Relaxed structures: GaP

The crystal structure of GaP was changed from zinc blende to WC type, wurtzite or R-3m. The composition was held, and the atoms and the lattice relaxed within each structure's symmetry.

GaP (P-6m2), unstable to distortion according to a learned potential, relaxed in PBE (VASP):
{"group": "P-6m2", "cell": {"a": 3.628, "c": 3.136}, "sites": [["Ga", "1a", 0, 0, 0], ["P", "1d", "1/3", "2/3", 0.5]]}

GaP (R-3m), relaxed in PBE+D3 (GPAW):
{"group": "R-3m", "cell": {"a": 3.887, "c": 19.285}, "sites": [["Ga", "6c", 0, 0, 0.4359], ["P", "6c", 0, 0, 0.0574]]}
